Relaxed structures: Ga5N2P3

Films of Ga5N2P3 with (100) faces were cut to different thicknesses. Each has the bulk's composition, and bare surfaces. Indices refer to the conventional cell of the ordered crystal (Imm2). On the cubic axes of the simpler crystal in which N and P aren't told apart, (100) is of the type {110}. The in-plane lattice was held at the bulk's, and all atoms relaxed.

Ga5N2P3 (Imm2), relaxed in HSE06:
{"group": "Imm2", "cell": {"a": 3.583, "b": 18.237, "c": 4.991}, "sites": [["Ga", "2a", 0, 0, 0.0345], ["Ga", "4d", 0, 0.2136, 0.9566], ["Ga", "4d", 0, 0.3839, 0.0371], ["N", "4d", 0, 0.291, 0.2401], ["P", "2b", 0, 0.5, 0.2509], ["P", "4d", 0, 0.1124, 0.2484]]}

Ga5N2P3 (Imm2), relaxed in r2SCAN+D3(BJ):
{"group": "Imm2", "cell": {"a": 3.569, "b": 18.138, "c": 4.963}, "sites": [["Ga", "2a", 0, 0, 0.9657], ["Ga", "4d", 0, 0.2134, 0.0433], ["Ga", "4d", 0, 0.3842, 0.9635], ["N", "4d", 0, 0.291, 0.7593], ["P", "2b", 0, 0.5, 0.749], ["P", "4d", 0, 0.1122, 0.7516]]}

The (100) surface of Ga5N2P3 (Imm2), 3.6 Å film, relaxed in HSE06:
20
Lattice="4.9911 0 0 0 18.2371 0 0 0 14.7872" pbc="T T F"
P 3.554 7.15 5.868
P 3.554 11.087 5.868
P 3.593 0 6.377
Ga 2.69 9.119 6.774
N 3.491 3.642 7.038
Ga 2.655 5.304 6.967
Ga 2.655 12.933 6.967
N 3.491 14.595 7.038
Ga 2.755 1.957 7.383
Ga 0.26 7.161 7.405
Ga 0.26 11.076 7.405
Ga 2.755 16.28 7.383
N 0.996 5.476 7.749
N 0.996 12.761 7.749
Ga 0.159 3.815 7.82
Ga 0.159 14.423 7.82
Ga 0.195 0 8.014
P 1.098 9.119 8.41
P 1.059 1.968 8.92
P 1.059 16.269 8.92

The (100) surface of Ga5N2P3 (Imm2), 3.6 Å film, relaxed in PBEsol:
20
Lattice="4.9739 0 0 0 18.1897 0 0 0 14.7872" pbc="T T F"
P 3.537 7.143 5.874
P 3.537 11.046 5.874
P 3.57 0 6.341
Ga 2.676 9.095 6.814
N 3.484 3.627 7.013
Ga 2.655 5.3 6.982
Ga 2.655 12.89 6.982
N 3.484 14.562 7.013
Ga 2.744 1.942 7.376
Ga 0.257 7.153 7.411
Ga 0.257 11.036 7.411
Ga 2.744 16.248 7.376
Ga 0.168 3.795 7.805
N 0.997 5.468 7.775
N 0.997 12.722 7.775
Ga 0.168 14.395 7.805
Ga 0.189 0 7.974
P 1.083 9.095 8.446
P 1.05 1.951 8.913
P 1.05 16.238 8.913

The (100) surface of Ga5N2P3 (Imm2), 3.6 Å film, relaxed in r2SCAN:
20
Lattice="4.9857 0 0 0 18.2016 0 0 0 14.7872" pbc="T T F"
P 3.552 7.14 5.876
P 3.552 11.062 5.876
P 3.592 0 6.373
Ga 2.68 9.101 6.776
N 3.489 3.634 7.029
Ga 2.655 5.299 6.973
Ga 2.655 12.903 6.973
N 3.489 14.568 7.029
Ga 2.748 1.949 7.375
Ga 0.255 7.152 7.412
Ga 0.255 11.05 7.412
Ga 2.748 16.253 7.375
Ga 0.162 3.802 7.814
N 0.996 5.467 7.758
N 0.996 12.734 7.758
Ga 0.162 14.4 7.814
Ga 0.187 0 8.011
P 1.099 9.101 8.414
P 1.059 1.961 8.911
P 1.059 16.24 8.911

The (100) surface of Ga5N2P3 (Imm2), 3.6 Å film, relaxed in r2SCAN+D3(BJ):
20
Lattice="4.963 0 0 0 18.1383 0 0 0 14.7872" pbc="T T F"
P 3.538 7.116 5.862
P 3.538 11.023 5.862
P 3.578 0 6.366
Ga 2.663 9.069 6.767
N 3.476 3.618 7.019
Ga 2.643 5.282 6.965
Ga 2.643 12.856 6.965
N 3.476 14.521 7.019
Ga 2.731 1.939 7.373
Ga 0.25 7.131 7.414
Ga 0.25 11.008 7.414
Ga 2.731 16.2 7.373
Ga 0.162 3.787 7.823
N 0.994 5.451 7.768
N 0.994 12.687 7.768
Ga 0.162 14.352 7.823
Ga 0.182 0 8.02
P 1.097 9.069 8.421
P 1.057 1.953 8.925
P 1.057 16.185 8.925

The (100) surface of Ga5N2P3 (Imm2), 5.4 Å film, relaxed in HSE06:
30
Lattice="4.9911 0 0 0 18.2371 0 0 0 16.5745" pbc="T T F"
P 3.875 0 6.062
P 3.777 7.068 6.155
P 3.777 11.169 6.155
Ga 2.82 2 6.686
N 3.543 3.723 6.73
Ga 2.806 9.119 6.674
N 3.543 14.514 6.73
Ga 2.82 16.237 6.686
Ga 2.49 5.271 6.864
Ga 2.49 12.967 6.864
Ga 4.798 0 8.287
P 1.108 1.908 8.287
Ga 4.754 3.83 8.287
N 1.089 5.363 8.287
Ga 4.943 7.006 8.287
P 1.119 9.119 8.287
Ga 4.943 11.232 8.287
N 1.089 12.874 8.287
Ga 4.754 14.407 8.287
P 1.108 16.329 8.287
Ga 2.49 5.271 9.71
Ga 2.49 12.967 9.71
N 3.543 3.723 9.844
N 3.543 14.514 9.844
Ga 2.82 2 9.889
Ga 2.806 9.119 9.901
Ga 2.82 16.237 9.889
P 3.777 7.068 10.42
P 3.777 11.169 10.42
P 3.875 0 10.512

The (100) surface of Ga5N2P3 (Imm2), 5.4 Å film, relaxed in PBEsol:
30
Lattice="4.9739 0 0 0 18.1897 0 0 0 16.5745" pbc="T T F"
P 3.873 0 6.056
P 3.774 7.053 6.149
P 3.774 11.137 6.149
Ga 2.811 1.988 6.694
N 3.543 3.714 6.716
Ga 2.799 9.095 6.691
N 3.543 14.476 6.716
Ga 2.811 16.201 6.694
Ga 2.484 5.263 6.868
Ga 2.484 12.927 6.868
Ga 4.75 0 8.287
P 1.096 1.896 8.287
Ga 4.736 3.82 8.287
N 1.076 5.353 8.287
Ga 4.904 6.989 8.287
P 1.097 9.095 8.287
Ga 4.904 11.201 8.287
N 1.076 12.837 8.287
Ga 4.736 14.37 8.287
P 1.096 16.293 8.287
Ga 2.484 5.263 9.706
Ga 2.484 12.927 9.706
Ga 2.811 1.988 9.88
N 3.543 3.714 9.859
Ga 2.799 9.095 9.883
N 3.543 14.476 9.859
Ga 2.811 16.201 9.88
P 3.774 7.053 10.426
P 3.774 11.137 10.426
P 3.873 0 10.518

The (100) surface of Ga5N2P3 (Imm2), 5.4 Å film, relaxed in r2SCAN:
30
Lattice="4.9857 0 0 0 18.2016 0 0 0 16.5745" pbc="T T F"
P 3.868 0 6.064
P 3.774 7.059 6.155
P 3.774 11.143 6.155
Ga 2.812 1.994 6.685
N 3.544 3.714 6.728
Ga 2.8 9.101 6.675
N 3.544 14.488 6.728
Ga 2.812 16.208 6.685
Ga 2.491 5.263 6.863
Ga 2.491 12.939 6.863
Ga 4.784 0 8.287
P 1.105 1.901 8.287
Ga 4.753 3.818 8.287
N 1.086 5.355 8.287
Ga 4.934 6.997 8.287
P 1.119 9.101 8.287
Ga 4.934 11.205 8.287
N 1.086 12.847 8.287
Ga 4.753 14.383 8.287
P 1.105 16.301 8.287
Ga 2.491 5.263 9.712
Ga 2.491 12.939 9.712
N 3.544 3.714 9.847
N 3.544 14.488 9.847
Ga 2.812 1.994 9.89
Ga 2.8 9.101 9.9
Ga 2.812 16.208 9.89
P 3.774 7.059 10.419
P 3.774 11.143 10.419
P 3.868 0 10.511

The (100) surface of Ga5N2P3 (Imm2), 5.4 Å film, relaxed in r2SCAN+D3(BJ):
30
Lattice="4.963 0 0 0 18.1383 0 0 0 16.5745" pbc="T T F"
P 3.856 0 6.059
P 3.762 7.034 6.152
P 3.762 11.105 6.152
Ga 2.797 1.984 6.682
N 3.531 3.702 6.725
Ga 2.787 9.069 6.671
N 3.531 14.437 6.725
Ga 2.797 16.154 6.682
Ga 2.476 5.247 6.861
Ga 2.476 12.891 6.861
Ga 4.755 0 8.287
P 1.101 1.892 8.287
Ga 4.73 3.805 8.287
N 1.08 5.339 8.287
Ga 4.906 6.976 8.287
P 1.115 9.069 8.287
Ga 4.906 11.163 8.287
N 1.08 12.8 8.287
Ga 4.73 14.333 8.287
P 1.101 16.246 8.287
Ga 2.476 5.247 9.714
Ga 2.476 12.891 9.714
N 3.531 3.702 9.85
N 3.531 14.437 9.85
Ga 2.797 1.984 9.893
Ga 2.787 9.069 9.904
Ga 2.797 16.154 9.893
P 3.762 7.034 10.423
P 3.762 11.105 10.423
P 3.856 0 10.516

The (100) surface of Ga5N2P3 (Imm2), 7.1 Å film, relaxed in HSE06:
40
Lattice="4.9911 0 0 0 18.2371 0 0 0 18.3617" pbc="T T F"
P 3.748 7.013 6.008
P 3.748 11.224 6.008
P 3.899 0 6.127
Ga 2.896 9.119 6.595
Ga 2.862 1.982 6.852
N 3.554 3.717 6.878
N 3.554 14.521 6.878
Ga 2.862 16.256 6.852
Ga 2.518 5.275 6.959
Ga 2.518 12.963 6.959
Ga 0.038 7.008 8.017
Ga 0.038 11.229 8.017
P 1.148 9.119 8.098
Ga 4.909 0 8.275
Ga 4.785 3.844 8.325
N 1.113 5.358 8.286
N 1.113 12.88 8.286
Ga 4.785 14.393 8.325
P 1.16 1.946 8.403
P 1.16 16.291 8.403
Ga 2.289 5.274 10.037
P 3.655 7.173 9.959
P 3.655 11.064 9.959
Ga 2.289 12.963 10.037
N 3.608 3.761 10.075
Ga 2.414 9.119 10.086
N 3.608 14.476 10.075
P 3.644 0 10.263
Ga 2.534 2.111 10.345
Ga 2.534 16.126 10.345
Ga 0.022 3.844 11.403
Ga 0.022 14.393 11.403
N 1.059 5.402 11.484
Ga 0.367 7.137 11.51
Ga 0.367 11.1 11.51
N 1.059 12.835 11.484
Ga 0.401 0 11.766
P 1.403 9.119 12.235
P 1.253 2.105 12.353
P 1.253 16.132 12.353

The (100) surface of Ga5N2P3 (Imm2), 7.1 Å film, relaxed in PBEsol:
40
Lattice="4.9739 0 0 0 18.1897 0 0 0 18.3617" pbc="T T F"
P 3.744 6.996 6.014
P 3.744 11.193 6.014
P 3.902 0 6.123
Ga 2.897 9.095 6.628
Ga 2.856 1.968 6.86
N 3.555 3.707 6.859
N 3.555 14.483 6.859
Ga 2.856 16.222 6.86
Ga 2.511 5.266 6.967
Ga 2.511 12.924 6.967
Ga 0.026 6.99 8.028
Ga 0.026 11.2 8.028
P 1.128 9.095 8.101
Ga 4.875 0 8.283
Ga 4.766 3.831 8.327
N 1.105 5.344 8.297
N 1.105 12.846 8.297
Ga 4.766 14.359 8.327
P 1.15 1.936 8.399
P 1.15 16.254 8.399
Ga 2.279 5.264 10.035
P 3.637 7.159 9.963
P 3.637 11.031 9.963
Ga 2.279 12.926 10.035
N 3.592 3.751 10.065
Ga 2.388 9.095 10.079
N 3.592 14.439 10.065
P 3.615 0 10.261
Ga 2.513 2.105 10.333
Ga 2.513 16.085 10.333
Ga 0.024 3.829 11.395
Ga 0.024 14.361 11.395
N 1.068 5.388 11.503
Ga 0.369 7.127 11.502
Ga 0.369 11.063 11.502
N 1.068 12.802 11.503
Ga 0.41 0 11.734
P 1.415 9.095 12.239
P 1.257 2.099 12.348
P 1.257 16.091 12.348

The (100) surface of Ga5N2P3 (Imm2), 7.1 Å film, relaxed in r2SCAN:
40
Lattice="4.9857 0 0 0 18.2016 0 0 0 18.3617" pbc="T T F"
P 3.747 7.002 6.014
P 3.747 11.199 6.014
P 3.896 0 6.131
Ga 2.89 9.101 6.596
Ga 2.856 1.976 6.85
Ga 2.856 16.226 6.85
N 3.555 3.709 6.874
N 3.555 14.493 6.874
Ga 2.515 5.267 6.957
Ga 2.515 12.935 6.957
Ga 0.033 7 8.023
Ga 0.033 11.202 8.023
P 1.148 9.101 8.098
Ga 4.9 0 8.277
Ga 4.783 3.832 8.325
N 1.111 5.349 8.289
N 1.111 12.852 8.289
Ga 4.783 14.369 8.325
P 1.158 1.939 8.397
P 1.158 16.263 8.397
Ga 2.29 5.268 10.037
P 3.651 7.162 9.965
P 3.651 11.04 9.965
Ga 2.29 12.933 10.037
N 3.603 3.751 10.072
Ga 2.407 9.101 10.085
N 3.603 14.45 10.072
P 3.641 0 10.264
Ga 2.526 2.101 10.338
Ga 2.526 16.101 10.338
Ga 0.022 3.834 11.404
Ga 0.022 14.367 11.404
N 1.063 5.392 11.487
Ga 0.363 7.125 11.512
Ga 0.363 11.077 11.512
N 1.063 12.81 11.487
Ga 0.397 0 11.766
P 1.403 9.101 12.231
P 1.254 2.099 12.347
P 1.254 16.103 12.347

The (100) surface of Ga5N2P3 (Imm2), 7.1 Å film, relaxed in r2SCAN+D3(BJ):
40
Lattice="4.963 0 0 0 18.1383 0 0 0 18.3617" pbc="T T F"
P 3.734 6.977 6.01
P 3.734 11.162 6.01
P 3.883 0 6.126
Ga 2.878 9.069 6.596
Ga 2.842 1.966 6.848
Ga 2.842 16.172 6.848
N 3.543 3.696 6.87
N 3.543 14.442 6.87
Ga 2.501 5.25 6.955
Ga 2.501 12.889 6.955
Ga 0.03 6.977 8.023
Ga 0.03 11.161 8.023
P 1.143 9.069 8.099
Ga 4.872 0 8.276
Ga 4.759 3.818 8.328
N 1.106 5.332 8.293
N 1.106 12.807 8.293
Ga 4.759 14.32 8.328
P 1.153 1.931 8.4
P 1.153 16.208 8.4
Ga 2.277 5.251 10.034
P 3.635 7.139 9.962
P 3.635 11 9.962
Ga 2.277 12.887 10.034
N 3.587 3.738 10.069
Ga 2.391 9.069 10.086
N 3.587 14.401 10.069
P 3.624 0 10.262
Ga 2.511 2.092 10.339
Ga 2.511 16.046 10.339
Ga 0.02 3.819 11.406
Ga 0.02 14.319 11.406
N 1.061 5.373 11.492
Ga 0.361 7.103 11.514
Ga 0.361 11.035 11.514
N 1.061 12.765 11.492
Ga 0.397 0 11.766
P 1.401 9.069 12.236
P 1.252 2.092 12.351
P 1.252 16.046 12.351
